Computed properties of Ga4Al3P7 (I-4m2)

The starting structure is that of GaP (F-43m), with 3/7 of the Ga replaced by Al in one ordered arrangement.

Method
Structure relaxed by r2SCAN in our DFT code. Relaxed separately: PBEsol (our DFT code), the machine-learned potential PET-OMat-S and N12 (VASP).

Computing times, on virtual CPUs of a shared AMD EPYC server
Method | k-points | One run
r2SCAN (our DFT code) | 7×7×7 | 2.1 min on 1 CPU
r2SCAN (VASP) | 7×7×7 | not given
PBEsol (our DFT code) | 7×7×7 | 70 s on 1 CPU
N12 (VASP) | 7×7×7 | not given
r2SCAN+D4 (our DFT code) | 7×7×7 | 71 s on 1 CPU
HISS (our DFT code) | 3×3×3 | 1.7 min on 1 CPU
HSE06 (our DFT code) | 3×3×3 | 97 s on 1 CPU
PET-OMat-S | n/a | under 1 s on 1 CPU
One run is the wall time to compute the 14-atom cell from scratch, at fixed geometry with those k-points, plus any analysis of its bands, orbitals and charges, which differs between methods. Semilocal runs correct the energies, forces and stresses of HISS (our DFT code) and HSE06 (our DFT code) for a coarse k-mesh, and a single run's time leaves them out.

The formation energy's elemental references include orthorhombic P. The hardness isn't simulated, but is estimated as 0.151 times the shear modulus, by Teter's empirical rule. In tests on known covalent crystals, that was typically within 20% of the measured hardness, and at times 50% off. It leaves out the hardening of real samples by alloying, dopants and other defects. N12 is a nonseparable gradient functional of the Minnesota family, fitted to molecules and solids.

Structure
Tetragonal, I-4m2 (No. 119), with a = 3.865 Å, c = 38.218 Å
Al 2a (0, 0, 0), 4e (0, 0, 0.1430)
P 4f (0, 1/2, 0.0357), 4f (1/2, 0, 0.1072), 4f (0, 1/2, 0.1787), 2d (1/2, 0, 1/4)
Ga 4e (0, 0, 0.4285), 4e (0, 0, 0.2856)

Al has 4 P at 2.37 Å; Ga has 4 P at 2.36 to 2.37 Å.

Stability
At 0 K, PBEsol finds no imaginary vibration at the zone centre.

Properties
Method | Formation energy (eV/atom) | Bulk modulus (GPa) | Vickers hardness estimate (GPa) | Shear modulus (GPa)
r2SCAN | −0.618 | n/a | n/a | n/a
PBEsol | −0.479 | 86 | 7.5 | 50
PET-OMat-S | −0.509 | 78 | 7.4 | 49
N12 | −0.469 | n/a | n/a | n/a